LaBiIn2O6 (Pmn21)

This crystal was modelled from LaMnO3 (Pnma) by replacing Mn by In, then replacing 50% of the La by Bi in an ordered pattern.

Structure relaxed by r2SCAN in the program VASP. Also run on that structure: the hybrid HSE06@PBE (GPAW). Relaxed separately: PBEsol (VASP).

Computing times, on virtual CPUs of a shared Intel Xeon server
Method | k-points | One run
r2SCAN (VASP) | 4×3×4 | not given
r2SCAN (GPAW) | 4×3×4 | 3.4 h on 8 CPUs
PBEsol (VASP) | 4×3×4 | not given
revTPSS (VASP) | 4×3×4 | not given
HSE06@PBE (GPAW) | 2×2×2 | 3.9 min on 8 CPUs
One run is the wall time to compute the 20-atom cell from scratch, at fixed geometry with those k-points, plus any analysis of its bands, orbitals and charges, which differs between methods.

Spin-orbit coupling is left out of the properties listed below, though the crystal holds Bi.

The crystal is orthorhombic (Pmn21). Its primitive cell in POSCAR format:
LaBiIn2O6
1.0
-6.0111 0 0
0 -8.2063 0
0 0 5.6547
O In Bi La
12 4 2 2
Direct
0.4614 0.25 0.3843
0.948 0.25 0.1256
0.552 0.75 0.6256
0.0386 0.75 0.8843
0.8076 0.0646 0.6838
0.3207 0.4541 0.8252
0.1793 0.5459 0.3252
0.6924 0.9354 0.1838
0.1793 0.9541 0.3252
0.6924 0.5646 0.1838
0.8076 0.4354 0.6838
0.3207 0.0459 0.8252
0.4939 0.0014 0.4955
0.0061 0.5014 0.9955
0.4939 0.4986 0.4955
0.0061 0.9986 0.9955
0.0429 0.25 0.5021
0.4571 0.75 0.0021
0.5562 0.25 0.9791
0.9438 0.75 0.4791

Property | Method and value
Band gap (eV) | r2SCAN gives 3.33, HSE06@PBE gives 3.96, PBEsol gives 2.78
Formation energy (eV/atom) | r2SCAN gives −2.201, PBEsol gives −2.036
Volume per atom (Å³) | r2SCAN gives 13.95, PBEsol gives 13.80
Harmonic-mean electron mass (m_e) | r2SCAN gives 0.966, PBEsol gives 1.001

In r2SCAN the valence edge is mainly O p.

At 0 K, the machine-learned potential SevenNet-0 finds it unstable, with imaginary vibration at the zone centre (down to 78i cm⁻¹). Its r2SCAN energy of mixing from LaInO3 and BiInO3 in the Pnma structure is +5 meV/atom.